Relaxed structures: Mn3Ni

Films of Mn3Ni with (10-10) faces were cut to different thicknesses. Each has the bulk's composition, and bare surfaces. The in-plane lattice was held at the bulk's, and all atoms relaxed.

Mn3Ni (P63/mmc), relaxed in PBEsol (VASP):
{"group": "P6_3/mmc", "cell": {"a": 4.914, "c": 3.917}, "sites": [["Mn", "6h", 0.1603, 0.3205, 0.75], ["Ni", "2c", "1/3", "2/3", 0.25]]}

The (10-10) surface of Mn3Ni (P63/mmc), 4.3 Å film, relaxed in r2SCAN (VASP):
8
Lattice="4.9265 0 0 0 3.935 0 0 0 15.844" pbc="T T F"
Ni 0 2.951 6.572
Mn 2.463 2.951 6.641
Mn 1.31 0.984 7.227
Mn 3.616 0.984 7.227
Mn 1.31 2.951 8.617
Mn 3.616 2.951 8.617
Mn 2.463 0.984 9.203
Ni 0 0.984 9.272

The (10-10) surface of Mn3Ni (P63/mmc), 4.3 Å film, relaxed in PBEsol (VASP):
8
Lattice="4.9141 0 0 0 3.9169 0 0 0 15.844" pbc="T T F"
Ni 0 2.938 6.589
Mn 2.457 2.938 6.645
Mn 1.309 0.979 7.224
Mn 3.606 0.979 7.224
Mn 1.309 2.938 8.62
Mn 3.606 2.938 8.62
Mn 2.457 0.979 9.199
Ni 0 0.979 9.255

The (10-10) surface of Mn3Ni (P63/mmc), 8.5 Å film, relaxed in r2SCAN (VASP):
16
Lattice="4.9265 0 0 0 3.935 0 0 0 20.11" pbc="T T F"
Ni 0 2.951 6.56
Mn 2.463 2.951 6.636
Mn 1.302 0.984 7.229
Mn 3.624 0.984 7.229
Mn 1.293 2.951 8.594
Mn 3.633 2.951 8.594
Ni 0 0.984 9.349
Mn 2.463 0.984 9.269
Mn 0 2.951 10.841
Ni 2.463 2.951 10.761
Mn 1.17 0.984 11.516
Mn 3.757 0.984 11.516
Mn 1.161 2.951 12.881
Mn 3.766 2.951 12.881
Mn 0 0.984 13.474
Ni 2.463 0.984 13.55

The (10-10) surface of Mn3Ni (P63/mmc), 8.5 Å film, relaxed in PBEsol (VASP):
16
Lattice="4.9141 0 0 0 3.9169 0 0 0 20.11" pbc="T T F"
Ni 0 2.938 6.579
Mn 2.457 2.938 6.635
Mn 1.301 0.979 7.229
Mn 3.613 0.979 7.229
Mn 1.289 2.938 8.595
Mn 3.625 2.938 8.595
Mn 2.457 0.979 9.272
Ni 0 0.979 9.352
Mn 0 2.938 10.838
Ni 2.457 2.938 10.758
Mn 1.168 0.979 11.515
Mn 3.746 0.979 11.515
Mn 1.156 2.938 12.881
Mn 3.758 2.938 12.881
Mn 0 0.979 13.475
Ni 2.457 0.979 13.531

The (10-10) surface of Mn3Ni (P63/mmc), 12.8 Å film, relaxed in r2SCAN (VASP):
24
Lattice="4.9265 0 0 0 3.935 0 0 0 24.3759" pbc="T T F"
Ni 0 2.951 6.551
Mn 2.463 2.951 6.631
Mn 1.307 0.984 7.217
Mn 3.619 0.984 7.217
Mn 1.291 2.951 8.588
Mn 3.636 2.951 8.588
Ni 0 0.984 9.342
Mn 2.463 0.984 9.268
Mn 0 2.951 10.825
Ni 2.463 2.951 10.759
Mn 1.185 0.984 11.506
Mn 3.741 0.984 11.506
Mn 1.185 2.951 12.87
Mn 3.741 2.951 12.87
Mn 0 0.984 13.551
Ni 2.463 0.984 13.617
Ni 0 2.951 15.034
Mn 2.463 2.951 15.108
Mn 1.291 0.984 15.788
Mn 3.636 0.984 15.788
Mn 1.307 2.951 17.159
Mn 3.619 2.951 17.159
Mn 2.463 0.984 17.745
Ni 0 0.984 17.825

The (10-10) surface of Mn3Ni (P63/mmc), 12.8 Å film, relaxed in PBEsol (VASP):
24
Lattice="4.9141 0 0 0 3.9169 0 0 0 24.3759" pbc="T T F"
Ni 0 2.938 6.584
Mn 2.457 2.938 6.641
Mn 1.304 0.979 7.232
Mn 3.61 0.979 7.232
Mn 1.287 2.938 8.601
Mn 3.627 2.938 8.601
Mn 2.457 0.979 9.282
Ni 0 0.979 9.354
Mn 0 2.938 10.825
Ni 2.457 2.938 10.766
Mn 1.181 0.979 11.506
Mn 3.733 0.979 11.506
Mn 1.181 2.938 12.869
Mn 3.733 2.938 12.869
Mn 0 0.979 13.551
Ni 2.457 0.979 13.61
Ni 0 2.938 15.022
Mn 2.457 2.938 15.094
Mn 1.287 0.979 15.775
Mn 3.627 0.979 15.775
Mn 1.304 2.938 17.144
Mn 3.61 2.938 17.144
Mn 2.457 0.979 17.735
Ni 0 0.979 17.792
